Relaxed structures: Ru3Co5

One point defect at a time was put into Ru3Co5: Co vacancy (next to 8 Co and 4 Ru); Co vacancy (next to 6 Co and 6 Ru). The perfect cell has 32 atoms. Its lattice was held, and the atoms relaxed.

Ru3Co5 (Cmm2), spin-polarized, relaxed in r2SCAN:
{"group": "Cmm2", "cell": {"a": 5.167, "b": 8.23, "c": 4.483}, "sites": [["Co", "2b", 0, 0.5, 0.8338], ["Co", "4c", 0.25, 0.25, 0.6713], ["Co", "4e", 0, 0.2507, 0.1619], ["Ru", "2a", 0, 0, 0.834], ["Ru", "4d", 0.2447, 0.5, 0.3329]]}

Ru3Co5 (Cmm2), spin-polarized, relaxed in PBEsol:
{"group": "Cmm2", "cell": {"a": 5.126, "b": 8.053, "c": 4.445}, "sites": [["Co", "2b", 0, 0.5, 0.8336], ["Co", "4c", 0.25, 0.25, 0.6719], ["Co", "4e", 0, 0.2488, 0.1615], ["Ru", "2a", 0, 0, 0.8323], ["Ru", "4d", 0.2435, 0.5, 0.3337]]}

A neutral Co vacancy (next to 8 Co and 4 Ru) in Ru3Co5 (Cmm2), 32-atom cell, spin-polarized, relaxed in r2SCAN:
{"group": "C2", "cell": {"a": 10.334, "b": 8.966, "c": 9.717, "beta": 122.12}, "sites": [["Co", "2a", 0, 0.3358, 0], ["Co", "2b", 0, 0.3353, 0.5], ["Co", "2b", 0, 0.8392, 0.5], ["Co", "4c", 0.126, 0.577, 0.0015], ["Co", "4c", 0.1261, 0.0813, 0.0002], ["Co", "4c", 0.1262, 0.5806, 0.4993], ["Co", "4c", 0.1267, 0.08, 0.5016], ["Co", "4c", 0.2482, 0.8398, 0.9984], ["Co", "4c", 0.2484, 0.3331, 0.4963], ["Co", "4c", 0.2487, 0.9168, 0.2465], ["Co", "4c", 0.249, 0.9165, 0.7483], ["Ru", "4c", 0.001, 0.4166, 0.2507], ["Ru", "4c", 0.0033, 0.9151, 0.2467], ["Ru", "4c", 0.1252, 0.6711, 0.2439], ["Ru", "4c", 0.1269, 0.6664, 0.75], ["Ru", "4c", 0.128, 0.1658, 0.2496], ["Ru", "4c", 0.1283, 0.1668, 0.7508]]}

A neutral Co vacancy (next to 8 Co and 4 Ru) in Ru3Co5 (Cmm2), 32-atom cell, spin-polarized, relaxed in PBEsol:
{"group": "C2", "cell": {"a": 10.252, "b": 8.89, "c": 9.546, "beta": 122.48}, "sites": [["Co", "2a", 0, 0.3357, 0], ["Co", "2b", 0, 0.337, 0.5], ["Co", "2b", 0, 0.8379, 0.5], ["Co", "4c", 0.1239, 0.08, 0.9987], ["Co", "4c", 0.1244, 0.5826, 0.4972], ["Co", "4c", 0.1257, 0.0811, 0.4993], ["Co", "4c", 0.126, 0.5783, 0.9996], ["Co", "4c", 0.2493, 0.3356, 0.5001], ["Co", "4c", 0.2494, 0.4162, 0.7487], ["Co", "4c", 0.2496, 0.3351, 0.0003], ["Co", "4c", 0.2498, 0.9164, 0.7492], ["Ru", "4c", 0.0007, 0.4161, 0.2499], ["Ru", "4c", 0.0025, 0.9141, 0.2481], ["Ru", "4c", 0.1265, 0.6716, 0.2453], ["Ru", "4c", 0.1282, 0.6669, 0.7507], ["Ru", "4c", 0.1282, 0.1655, 0.2489], ["Ru", "4c", 0.1287, 0.1672, 0.7507]]}

A neutral Co vacancy (next to 6 Co and 6 Ru) in Ru3Co5 (Cmm2), 32-atom cell, spin-polarized, relaxed in r2SCAN:
{"group": "Fmm2", "cell": {"a": 10.334, "b": 16.46, "c": 8.966}, "sites": [["Co", "4a", 0, 0, 0.8332], ["Co", "8b", 0.25, 0.25, 0.3334], ["Co", "8c", 0, 0.1247, 0.6669], ["Co", "8c", 0, 0.1255, 0.1725], ["Co", "16e", 0.1237, 0.1254, 0.4127], ["Co", "16e", 0.1246, 0.1238, 0.9147], ["Co", "16e", 0.2495, 0.1246, 0.6685], ["Ru", "8c", 0, 0.2478, 0.8331], ["Ru", "8d", 0.1185, 0, 0.0909], ["Ru", "8d", 0.1207, 0, 0.5779], ["Ru", "8d", 0.2492, 0, 0.3345], ["Ru", "16e", 0.1277, 0.2499, 0.0829]]}

A neutral Co vacancy (next to 6 Co and 6 Ru) in Ru3Co5 (Cmm2), 32-atom cell, spin-polarized, relaxed in PBEsol:
{"group": "Fmm2", "cell": {"a": 10.252, "b": 16.106, "c": 8.89}, "sites": [["Co", "4a", 0, 0, 0.8328], ["Co", "8b", 0.25, 0.25, 0.3336], ["Co", "8c", 0, 0.1253, 0.6671], ["Co", "8c", 0, 0.1261, 0.1709], ["Co", "16e", 0.1239, 0.1246, 0.4128], ["Co", "16e", 0.1245, 0.1248, 0.9149], ["Co", "16e", 0.2493, 0.1242, 0.1697], ["Ru", "8c", 0, 0.2499, 0.8337], ["Ru", "8d", 0.12, 0, 0.0881], ["Ru", "8d", 0.1206, 0, 0.579], ["Ru", "8d", 0.2478, 0, 0.834], ["Ru", "16e", 0.1283, 0.2497, 0.583]]}
